Na5LiS3 (Imm2)

This crystal was derived from Li2S (Fm-3m) by replacing 83.3% of the Li by Na in an ordered pattern.

How was it computed?
We optimised the atoms and lattice with plane-wave PBEsol in VASP, keeping the symmetry. We then ran the hybrid HSE06@PBE (GPAW) on the result. For comparison we relaxed it with the machine-learned potential PET-OMat-S.

Computing times, on virtual CPUs of a shared server
Method | k-points | One run
PBEsol (VASP) | 6×6×6 | not given
HSE06@PBE (GPAW) | 4×4×4 | 3.7 min on 4 CPUs
PET-OMat-S | n/a | under 1 s on 1 CPU
One run is the wall time to compute the 9-atom cell from scratch, at fixed geometry with those k-points, plus any analysis of its bands, orbitals and charges, which differs between methods.

The formation energy's elemental references include the S8 molecule.

Where are the atoms?
The crystal is orthorhombic (Imm2). Its primitive cell in fractional coordinates:
a, b, c = 4.541, 6.39, 7.799 Å; α, β, γ = 114.18°, 73.07°, 90°
Na 0.5003 0.7447 0.9995
Na 0.8333 0.4298 0.3333
Na 0.1664 0.0786 0.6672
Na 0.4983 0.2463 0.0034
Na 0.1684 0.5763 0.6633
Li 0.8333 0.9318 0.3333
S 0.9934 0.9953 0.0133
S 0.3333 0.6818 0.3333
S 0.6733 0.3153 0.6534

What is known of its stability?
At 0 K, PBEsol finds no imaginary vibration at the zone centre, though PET-OMat-S finds it unstable against strain. Its PBEsol energy of mixing from Li2S and Na2S in the Fm-3m structure is +29 meV/atom.

What does the calculation predict?
Property | Method and value
Band gap (eV) | PBEsol gives 2.57, HSE06@PBE gives 3.64
Formation energy (eV/atom) | PBEsol gives −1.088, PET-OMat-S gives −1.100
Volume per atom (Å³) | PBEsol gives 21.74, PET-OMat-S gives 22.35
Mean static permittivity | PBEsol gives 8.3
Bulk modulus (GPa) | PBEsol gives 31

In PBEsol the gap is direct in this ordered cell; the valence edge is mainly S p; the conduction edge is mainly S s and Na s.